Relaxed structures: Na2PtS2

Films of Na2PtS2 with (010) faces were cut to different thicknesses. Each has the bulk's composition, and bare surfaces. Indices refer to the conventional cell of the ordered crystal (Immm). The in-plane lattice was held at the bulk's, and all atoms relaxed.

Na2PtS2 (Immm), relaxed in r2SCAN:
{"group": "Immm", "cell": {"a": 3.526, "b": 6.702, "c": 8.419}, "sites": [["Na", "4i", 0, 0, 0.3002], ["Pt", "2b", 0, 0.5, 0.5], ["S", "4g", 0, 0.2337, 0]]}

Na2PtS2 (Immm), relaxed in r2SCAN+D3(BJ)-ATM:
{"group": "Immm", "cell": {"a": 3.515, "b": 6.65, "c": 8.321}, "sites": [["Na", "4i", 0, 0, 0.3008], ["Pt", "2b", 0, 0.5, 0.5], ["S", "4g", 0, 0.2355, 0]]}

The (010) surface of Na2PtS2 (Immm), 6.6 Å film, relaxed in r2SCAN:
10
Lattice="3.5267 0 0 0 8.4191 0 0 0 19.401" pbc="T T F"
S 1.763 4.21 6.981
Na 1.763 1.826 8.189
Na 1.763 6.594 8.189
Pt 0 4.21 8.541
S 0 0 9.246
S 1.763 4.21 10.155
Pt 1.763 0 10.86
Na 0 2.384 11.212
Na 0 6.035 11.212
S 0 0 12.42

The (010) surface of Na2PtS2 (Immm), 6.6 Å film, relaxed in PBEsol:
10
Lattice="3.5197 0 0 0 8.4794 0 0 0 19.401" pbc="T T F"
S 1.76 4.24 7.023
Na 1.76 1.841 8.199
Na 1.76 6.638 8.199
Pt 0 4.24 8.568
S 0 0 9.246
S 1.76 4.24 10.155
Pt 1.76 0 10.833
Na 0 2.399 11.202
Na 0 6.081 11.202
S 0 0 12.378

The (010) surface of Na2PtS2 (Immm), 6.6 Å film, relaxed in r2SCAN+D3(BJ)-ATM:
10
Lattice="3.5153 0 0 0 8.3215 0 0 0 19.401" pbc="T T F"
S 1.758 4.161 6.959
Na 1.758 1.796 8.191
Na 1.758 6.525 8.191
Pt 0 4.161 8.521
S 0 0 9.264
S 1.758 4.161 10.137
Pt 1.758 0 10.88
Na 0 2.365 11.21
Na 0 5.957 11.21
S 0 0 12.442

The (010) surface of Na2PtS2 (Immm), 9.9 Å film, relaxed in r2SCAN:
15
Lattice="3.5267 0 0 0 8.4191 0 0 0 22.7083" pbc="T T F"
S 1.763 4.21 6.534
Pt 0 4.21 8.067
Na 1.763 1.884 8.213
Na 1.763 6.535 8.213
S 1.763 4.21 9.682
S 0 0 9.767
Pt 1.763 0 11.354
Na 0 2.626 11.354
Na 0 5.794 11.354
S 0 0 12.942
S 1.763 4.21 13.027
Na 1.763 1.884 14.495
Na 1.763 6.535 14.495
Pt 0 4.21 14.641
S 1.763 4.21 16.174

The (010) surface of Na2PtS2 (Immm), 9.9 Å film, relaxed in PBEsol:
15
Lattice="3.5197 0 0 0 8.4794 0 0 0 22.7083" pbc="T T F"
S 1.76 4.24 6.593
Pt 0 4.24 8.112
Na 1.76 1.899 8.248
Na 1.76 6.58 8.248
S 1.76 4.24 9.702
S 0 0 9.789
Pt 1.76 0 11.354
Na 0 2.635 11.354
Na 0 5.844 11.354
S 0 0 12.919
S 1.76 4.24 13.007
Na 1.76 1.899 14.46
Na 1.76 6.58 14.46
Pt 0 4.24 14.596
S 1.76 4.24 16.115

The (010) surface of Na2PtS2 (Immm), 9.9 Å film, relaxed in r2SCAN+D3(BJ)-ATM:
15
Lattice="3.5153 0 0 0 8.3215 0 0 0 22.7083" pbc="T T F"
S 1.758 4.161 6.546
Pt 0 4.161 8.081
Na 1.758 1.846 8.226
Na 1.758 6.475 8.226
S 1.758 4.161 9.696
S 0 0 9.767
Pt 1.758 0 11.354
Na 0 2.594 11.354
Na 0 5.727 11.354
S 0 0 12.942
S 1.758 4.161 13.012
Na 1.758 1.846 14.482
Na 1.758 6.475 14.482
Pt 0 4.161 14.627
S 1.758 4.161 16.162

The (010) surface of Na2PtS2 (Immm), 13.2 Å film, relaxed in r2SCAN:
20
Lattice="3.5267 0 0 0 8.4191 0 0 0 26.0156" pbc="T T F"
S 1.763 4.21 6.741
Na 1.763 1.87 8.18
Na 1.763 6.549 8.18
Pt 0 4.21 8.29
S 0 0 9.36
S 1.763 4.21 9.903
Pt 1.763 0 10.939
Na 0 2.561 11.358
Na 0 5.858 11.358
S 0 0 12.509
S 1.763 4.21 13.506
Na 1.763 1.648 14.658
Na 1.763 6.771 14.658
Pt 0 4.21 15.077
S 0 0 16.113
S 1.763 4.21 16.656
Pt 1.763 0 17.725
Na 0 2.339 17.836
Na 0 6.08 17.836
S 0 0 19.275

The (010) surface of Na2PtS2 (Immm), 13.2 Å film, relaxed in PBEsol:
20
Lattice="3.5197 0 0 0 8.4794 0 0 0 26.0156" pbc="T T F"
S 1.76 4.24 6.825
Na 1.76 1.884 8.235
Na 1.76 6.595 8.235
Pt 0 4.24 8.36
S 0 0 9.401
S 1.76 4.24 9.946
Pt 1.76 0 10.959
Na 0 2.57 11.376
Na 0 5.909 11.376
S 0 0 12.51
S 1.76 4.24 13.505
Na 1.76 1.67 14.64
Na 1.76 6.81 14.64
Pt 0 4.24 15.057
S 0 0 16.07
S 1.76 4.24 16.615
Pt 1.76 0 17.655
Na 0 2.355 17.781
Na 0 6.124 17.781
S 0 0 19.191

The (010) surface of Na2PtS2 (Immm), 13.2 Å film, relaxed in r2SCAN+D3(BJ)-ATM:
20
Lattice="3.5153 0 0 0 8.3215 0 0 0 26.0156" pbc="T T F"
S 1.758 4.161 6.754
Na 1.758 1.838 8.209
Na 1.758 6.483 8.209
Pt 0 4.161 8.305
S 0 0 9.405
S 1.758 4.161 9.918
Pt 1.758 0 10.983
Na 0 2.538 11.382
Na 0 5.783 11.382
S 0 0 12.555
S 1.758 4.161 13.461
Na 1.758 1.623 14.633
Na 1.758 6.699 14.633
Pt 0 4.161 15.032
S 0 0 16.097
S 1.758 4.161 16.611
Pt 1.758 0 17.711
Na 0 2.323 17.806
Na 0 5.999 17.806
S 0 0 19.262

The (010) surface of Na2PtS2 (Immm), 16.5 Å film, relaxed in r2SCAN:
25
Lattice="3.5267 0 0 0 8.4191 0 0 0 29.3228" pbc="T T F"
S 1.763 4.21 6.572
Pt 0 4.21 8.111
Na 1.763 1.877 8.159
Na 1.763 6.542 8.159
S 0 0 9.538
S 1.763 4.21 9.725
Pt 1.763 0 11.123
Na 0 2.58 11.309
Na 0 5.839 11.309
S 0 0 12.703
S 1.763 4.21 13.11
Na 1.763 1.708 14.661
Pt 0 4.21 14.661
Na 1.763 6.711 14.661
S 1.763 4.21 16.213
S 0 0 16.62
Na 0 2.58 18.014
Na 0 5.839 18.014
Pt 1.763 0 18.2
S 1.763 4.21 19.598
S 0 0 19.785
Na 1.763 1.877 21.164
Pt 0 4.21 21.212
Na 1.763 6.542 21.164
S 1.763 4.21 22.75

The (010) surface of Na2PtS2 (Immm), 16.5 Å film, relaxed in PBEsol:
25
Lattice="3.5197 0 0 0 8.4794 0 0 0 29.3228" pbc="T T F"
S 1.76 4.24 6.675
Na 1.76 1.893 8.236
Pt 0 4.24 8.201
Na 1.76 6.587 8.236
S 0 0 9.6
S 1.76 4.24 9.788
Pt 1.76 0 11.162
Na 0 2.59 11.352
Na 0 5.889 11.352
S 0 0 12.721
S 1.76 4.24 13.127
Na 1.76 1.727 14.661
Pt 0 4.24 14.661
Na 1.76 6.753 14.661
S 1.76 4.24 16.196
S 0 0 16.602
Na 0 2.59 17.971
Na 0 5.889 17.971
Pt 1.76 0 18.161
S 1.76 4.24 19.535
S 0 0 19.723
Na 1.76 1.893 21.087
Pt 0 4.24 21.122
Na 1.76 6.587 21.087
S 1.76 4.24 22.648

The (010) surface of Na2PtS2 (Immm), 16.5 Å film, relaxed in r2SCAN+D3(BJ)-ATM:
25
Lattice="3.5153 0 0 0 8.3215 0 0 0 29.3228" pbc="T T F"
S 1.758 4.161 6.606
Pt 0 4.161 8.147
Na 1.758 1.842 8.199
Na 1.758 6.48 8.199
S 0 0 9.578
S 1.758 4.161 9.761
Pt 1.758 0 11.163
Na 0 2.551 11.338
Na 0 5.77 11.338
S 0 0 12.744
S 1.758 4.161 13.11
Na 1.758 1.679 14.661
Pt 0 4.161 14.661
Na 1.758 6.643 14.661
S 1.758 4.161 16.213
S 0 0 16.579
Na 0 2.551 17.985
Na 0 5.77 17.985
Pt 1.758 0 18.159
S 1.758 4.161 19.561
S 0 0 19.744
Na 1.758 1.842 21.124
Na 1.758 6.48 21.124
Pt 0 4.161 21.176
S 1.758 4.161 22.717
